Relaxed structures: NbMoWS6

Sheets with different numbers of (001) layers were taken from layered NbMoWS6, stacked as in the bulk. Indices refer to the conventional cell of the ordered crystal (P1). Each sheet stands free in vacuum, and its atoms and in-plane lattice relaxed.

A sheet of NbMoWS6 (P1), 1 layer, relaxed in PBE+D3(BJ) (VASP):
9
Lattice="5.5787 -0.0001 0 -2.7894 4.8315 0 0 0 16.1095" pbc="T T F"
S 1.824 0.002 6.498
S -0.906 1.642 6.498
S 1.879 3.187 6.498
Nb 3.722 0 8.056
W 0.933 1.61 8.056
Mo -1.857 3.221 8.056
S 1.824 0.002 9.613
S -0.906 1.642 9.613
S 1.879 3.187 9.613

A sheet of NbMoWS6 (P1), 2 layers, relaxed in PBE+D3(BJ) (VASP):
18
Lattice="5.5667 -0.0001 0 -2.7834 4.8209 0 0 0 21.9694" pbc="T T F"
S 1.815 0 6.474
S -0.906 1.639 6.473
S 1.873 3.177 6.473
W 0.927 1.606 8.042
Mo 3.711 3.212 8.044
Nb 0.928 4.819 8.036
S 1.822 0.001 9.59
S -0.909 1.633 9.59
S 1.87 3.183 9.59
S 5.54 0.004 12.38
S 2.812 1.637 12.38
S 0.024 3.184 12.38
Nb 1.865 0.001 13.935
W -0.919 1.608 13.931
Mo 1.865 3.215 13.928
S 5.537 0.003 15.497
S 2.814 1.641 15.497
S 0.027 3.18 15.497
